Relaxed structures: Ba2PtInO6

In Ba2PtInO6, one O atom in 24 was replaced by C, N or P. All runs used one cell of 40 atoms, in which the atoms and the lattice relaxed.

Ba2PtInO6 (Fm-3m), relaxed in r2SCAN:
{"group": "Fm-3m", "cell": {"a": 8.239}, "sites": [["Ba", "8c", 0.25, 0.25, 0.25], ["In", "4b", 0, 0, 0.5], ["O", "24e", 0, 0, 0.2414], ["Pt", "4a", 0, 0, 0]]}

Ba2PtInO6 (Fm-3m), relaxed in PBEsol:
{"group": "Fm-3m", "cell": {"a": 8.195}, "sites": [["Ba", "8c", 0.25, 0.25, 0.25], ["In", "4b", 0, 0, 0.5], ["O", "24e", 0, 0, 0.2414], ["Pt", "4a", 0, 0, 0]]}

Ba2PtInO6 (Fm-3m), relaxed in r2SCAN+D3(BJ)-ATM:
{"group": "Fm-3m", "cell": {"a": 8.221}, "sites": [["Ba", "8c", 0.25, 0.25, 0.25], ["In", "4b", 0, 0, 0.5], ["O", "24e", 0, 0, 0.2415], ["Pt", "4a", 0, 0, 0]]}

C substituting for O in Ba2PtInO6 (Fm-3m), 1 in 24, relaxed in r2SCAN:
{"group": "P4mm", "cell": {"a": 8.278, "c": 8.224}, "sites": [["Ba", "4d", 0.24, 0.24, 0.251], ["Ba", "4d", 0.2499, 0.2499, 0.7524], ["C", "1b", 0.5, 0.5, 0.2341], ["In", "1a", 0, 0, 0.5045], ["In", "1b", 0.5, 0.5, 0.5181], ["In", "2c", 0, 0.5, 0.9998], ["O", "1a", 0, 0, 0.2433], ["O", "1a", 0, 0, 0.7588], ["O", "1b", 0.5, 0.5, 0.7685], ["O", "2c", 0, 0.5, 0.2559], ["O", "2c", 0, 0.5, 0.7422], ["O", "4e", 0, 0.2419, 0.0004], ["O", "4e", 0, 0.2583, 0.4971], ["O", "4f", 0.2424, 0.5, 0.4925], ["O", "4f", 0.2591, 0.5, 0.997], ["Pt", "1a", 0, 0, 0.9991], ["Pt", "1b", 0.5, 0.5, 0.0212], ["Pt", "2c", 0, 0.5, 0.4976]]}

C substituting for O in Ba2PtInO6 (Fm-3m), 1 in 24, relaxed in PBEsol:
{"group": "P4mm", "cell": {"a": 8.233, "c": 8.18}, "sites": [["Ba", "4d", 0.2404, 0.2404, 0.2509], ["Ba", "4d", 0.2502, 0.2502, 0.7529], ["C", "1b", 0.5, 0.5, 0.2383], ["In", "1a", 0, 0, 0.5049], ["In", "1b", 0.5, 0.5, 0.5169], ["In", "2c", 0, 0.5, 0], ["O", "1a", 0, 0, 0.2433], ["O", "1a", 0, 0, 0.7594], ["O", "1b", 0.5, 0.5, 0.7678], ["O", "2c", 0, 0.5, 0.2562], ["O", "2c", 0, 0.5, 0.7421], ["O", "4e", 0, 0.2417, 0.0007], ["O", "4e", 0, 0.2584, 0.496], ["O", "4f", 0.2415, 0.5, 0.493], ["O", "4f", 0.2592, 0.5, 0.9955], ["Pt", "1a", 0, 0, 0.9996], ["Pt", "1b", 0.5, 0.5, 0.0218], ["Pt", "2c", 0, 0.5, 0.4975]]}

C substituting for O in Ba2PtInO6 (Fm-3m), 1 in 24, relaxed in r2SCAN+D3(BJ)-ATM:
{"group": "P4mm", "cell": {"a": 8.26, "c": 8.208}, "sites": [["Ba", "4d", 0.2401, 0.2401, 0.251], ["Ba", "4d", 0.2498, 0.2498, 0.7522], ["C", "1b", 0.5, 0.5, 0.2345], ["In", "1a", 0, 0, 0.5045], ["In", "1b", 0.5, 0.5, 0.5182], ["In", "2c", 0, 0.5, 0.9998], ["O", "1a", 0, 0, 0.2434], ["O", "1a", 0, 0, 0.7587], ["O", "1b", 0.5, 0.5, 0.7687], ["O", "2c", 0, 0.5, 0.2559], ["O", "2c", 0, 0.5, 0.7422], ["O", "4e", 0, 0.242, 0.0003], ["O", "4e", 0, 0.2582, 0.497], ["O", "4f", 0.2425, 0.5, 0.4926], ["O", "4f", 0.259, 0.5, 0.997], ["Pt", "1a", 0, 0, 0.9992], ["Pt", "1b", 0.5, 0.5, 0.0214], ["Pt", "2c", 0, 0.5, 0.4976]]}

N substituting for O in Ba2PtInO6 (Fm-3m), 1 in 24, relaxed in r2SCAN:
{"group": "P4mm", "cell": {"a": 8.262, "c": 8.212}, "sites": [["Ba", "4d", 0.245, 0.245, 0.2499], ["Ba", "4d", 0.2494, 0.2494, 0.7514], ["In", "1a", 0, 0, 0.5018], ["In", "1b", 0.5, 0.5, 0.509], ["In", "2c", 0, 0.5, 0.999], ["N", "1b", 0.5, 0.5, 0.2367], ["O", "1a", 0, 0, 0.2416], ["O", "1a", 0, 0, 0.7586], ["O", "1b", 0.5, 0.5, 0.7661], ["O", "2c", 0, 0.5, 0.2567], ["O", "2c", 0, 0.5, 0.7414], ["O", "4e", 0, 0.2419, 0.9995], ["O", "4e", 0, 0.2582, 0.4978], ["O", "4f", 0.2416, 0.5, 0.4984], ["O", "4f", 0.259, 0.5, 0.9989], ["Pt", "1a", 0, 0, 0.9994], ["Pt", "1b", 0.5, 0.5, 0.0131], ["Pt", "2c", 0, 0.5, 0.4981]]}

N substituting for O in Ba2PtInO6 (Fm-3m), 1 in 24, relaxed in PBEsol:
{"group": "P4mm", "cell": {"a": 8.217, "c": 8.17}, "sites": [["Ba", "4d", 0.2456, 0.2456, 0.2498], ["Ba", "4d", 0.2499, 0.2499, 0.7515], ["In", "1a", 0, 0, 0.5021], ["In", "1b", 0.5, 0.5, 0.5068], ["In", "2c", 0, 0.5, 0.9994], ["N", "1b", 0.5, 0.5, 0.2384], ["O", "1a", 0, 0, 0.2418], ["O", "1a", 0, 0, 0.759], ["O", "1b", 0.5, 0.5, 0.7645], ["O", "2c", 0, 0.5, 0.2572], ["O", "2c", 0, 0.5, 0.7415], ["O", "4e", 0, 0.2415, 0], ["O", "4e", 0, 0.2584, 0.4975], ["O", "4f", 0.241, 0.5, 0.4991], ["O", "4f", 0.2588, 0.5, 0.9977], ["Pt", "1a", 0, 0, 0.9999], ["Pt", "1b", 0.5, 0.5, 0.012], ["Pt", "2c", 0, 0.5, 0.4985]]}

N substituting for O in Ba2PtInO6 (Fm-3m), 1 in 24, relaxed in r2SCAN+D3(BJ)-ATM:
{"group": "P4mm", "cell": {"a": 8.243, "c": 8.196}, "sites": [["Ba", "4d", 0.2451, 0.2451, 0.2499], ["Ba", "4d", 0.2495, 0.2495, 0.7513], ["In", "1a", 0, 0, 0.5018], ["In", "1b", 0.5, 0.5, 0.5087], ["In", "2c", 0, 0.5, 0.9991], ["N", "1b", 0.5, 0.5, 0.2369], ["O", "1a", 0, 0, 0.2417], ["O", "1a", 0, 0, 0.7585], ["O", "1b", 0.5, 0.5, 0.7658], ["O", "2c", 0, 0.5, 0.2567], ["O", "2c", 0, 0.5, 0.7414], ["O", "4e", 0, 0.2418, 0.9996], ["O", "4e", 0, 0.2581, 0.4978], ["O", "4f", 0.2417, 0.5, 0.4985], ["O", "4f", 0.2589, 0.5, 0.9987], ["Pt", "1a", 0, 0, 0.9995], ["Pt", "1b", 0.5, 0.5, 0.0129], ["Pt", "2c", 0, 0.5, 0.4983]]}

P substituting for O in Ba2PtInO6 (Fm-3m), 1 in 24, relaxed in r2SCAN:
{"group": "P4mm", "cell": {"a": 8.273, "c": 8.419}, "sites": [["Ba", "4d", 0.2337, 0.2337, 0.2495], ["Ba", "4d", 0.2461, 0.2461, 0.7551], ["In", "1a", 0, 0, 0.5078], ["In", "1b", 0.5, 0.5, 0.5385], ["In", "2c", 0, 0.5, 0.9987], ["O", "1a", 0, 0, 0.2413], ["O", "1a", 0, 0, 0.7607], ["O", "1b", 0.5, 0.5, 0.7702], ["O", "2c", 0, 0.5, 0.2573], ["O", "2c", 0, 0.5, 0.7386], ["O", "4e", 0, 0.2422, 0.0003], ["O", "4e", 0, 0.2567, 0.4948], ["O", "4f", 0.241, 0.5, 0.4961], ["O", "4f", 0.2566, 0.5, 0.9886], ["P", "1b", 0.5, 0.5, 0.256], ["Pt", "1a", 0, 0, 0.999], ["Pt", "1b", 0.5, 0.5, 0.0062], ["Pt", "2c", 0, 0.5, 0.4968]]}

P substituting for O in Ba2PtInO6 (Fm-3m), 1 in 24, relaxed in PBEsol:
{"group": "P4mm", "cell": {"a": 8.222, "c": 8.389}, "sites": [["Ba", "4d", 0.234, 0.234, 0.2506], ["Ba", "4d", 0.2463, 0.2463, 0.7564], ["In", "1a", 0, 0, 0.5091], ["In", "1b", 0.5, 0.5, 0.5387], ["In", "2c", 0, 0.5, 0.9998], ["O", "1a", 0, 0, 0.2418], ["O", "1a", 0, 0, 0.7622], ["O", "1b", 0.5, 0.5, 0.7702], ["O", "2c", 0, 0.5, 0.258], ["O", "2c", 0, 0.5, 0.7386], ["O", "4e", 0, 0.242, 0.0011], ["O", "4e", 0, 0.2568, 0.4937], ["O", "4f", 0.2407, 0.5, 0.4943], ["O", "4f", 0.2566, 0.5, 0.9859], ["P", "1b", 0.5, 0.5, 0.2574], ["Pt", "1a", 0, 0, 0.0003], ["Pt", "1b", 0.5, 0.5, 0.0056], ["Pt", "2c", 0, 0.5, 0.497]]}

P substituting for O in Ba2PtInO6 (Fm-3m), 1 in 24, relaxed in r2SCAN+D3(BJ)-ATM:
{"group": "P4mm", "cell": {"a": 8.255, "c": 8.399}, "sites": [["Ba", "4d", 0.2339, 0.2339, 0.2494], ["Ba", "4d", 0.2461, 0.2461, 0.7548], ["In", "1a", 0, 0, 0.5076], ["In", "1b", 0.5, 0.5, 0.5389], ["In", "2c", 0, 0.5, 0.9986], ["O", "1a", 0, 0, 0.2414], ["O", "1a", 0, 0, 0.7605], ["O", "1b", 0.5, 0.5, 0.7706], ["O", "2c", 0, 0.5, 0.2572], ["O", "2c", 0, 0.5, 0.7386], ["O", "4e", 0, 0.2422, 0.0001], ["O", "4e", 0, 0.2566, 0.4949], ["O", "4f", 0.2412, 0.5, 0.4961], ["O", "4f", 0.2565, 0.5, 0.9889], ["P", "1b", 0.5, 0.5, 0.2565], ["Pt", "1a", 0, 0, 0.999], ["Pt", "1b", 0.5, 0.5, 0.0066], ["Pt", "2c", 0, 0.5, 0.4968]]}
